Crystal record: AgCuTi (P3m1)

This crystal was modelled from AgCuAl (P3m1; itself made from Ag by substitution) by replacing Al by Ti.

Method
We optimised the atoms and lattice with plane-wave PBEsol, keeping the symmetry. For comparison we relaxed it with the machine-learned potential PET-OMat-S.

Computing times, on virtual CPUs of a shared Intel Xeon (Granite Rapids) server
Method | k-points | One run
PBEsol | 14×14×6 | 49 s on 1 CPU
r2SCAN | 14×14×6 | 47 s on 1 CPU
PET-OMat-S | n/a | under 1 s on 1 CPU
One run is the wall time to compute the 3-atom cell from scratch, at fixed geometry with those k-points, plus any analysis of its bands, orbitals and charges, which differs between methods.

The plasma energy is the unscreened one, from the bands' slopes on the Fermi surface, which was sampled on a fine grid of its own, and not on the k-mesh. It is not the plasmon's energy, which is shifted by transitions between bands. Among metals that have been measured, Drude fits to optical data mostly come within 10% of such values for simple and noble metals. They are up to about 40% lower for transition metals and their compounds, and lower still for strongly correlated ones. The mean over directions is a root mean square. The resistivity is only the part that phonons cause in a perfect, ordered crystal, by the Boltzmann equation with harmonic phonons and no thermal expansion. In tests, half of 39 compounds measured 1.2 to 2 times PBEsol's, in part from their defects. A third measured more, carbides often several times as much, and a few somewhat less. With a mean free path under about 3 nm a real metal's resistivity begins to saturate. That is left out, and may be why PBEsol puts titanium's and vanadium's about 25% high. The mean over directions is the inverse of the mean conductivity, and is near a polycrystal's value.

Structure
Trigonal, P3m1 (No. 156), with a = 2.771 Å, c = 6.728 Å
Ti 1c (2/3, 1/3, 0.319)
Cu 1a (0, 0, 0.004)
Ag 1b (1/3, 2/3, 0.677)

Properties
Property | Method and value
Formation energy (eV/atom) | PBEsol gives 0.099, PET-OMat-S gives 0.092
Volume per atom (Å³) | PBEsol gives 14.92, PET-OMat-S gives 15.66
Resistivity from phonons at 300 K (mean over directions), in μΩ cm | PBEsol gives 44.5
Drude plasma energy (mean over directions), in eV | PBEsol gives 4.81

It has no band gap in PBEsol, and the states at the Fermi level are mainly Ti d.

Stability
At 0 K, PBEsol finds no imaginary vibration in a supercell of 54 atoms. In PBEsol it is unstable against its elements.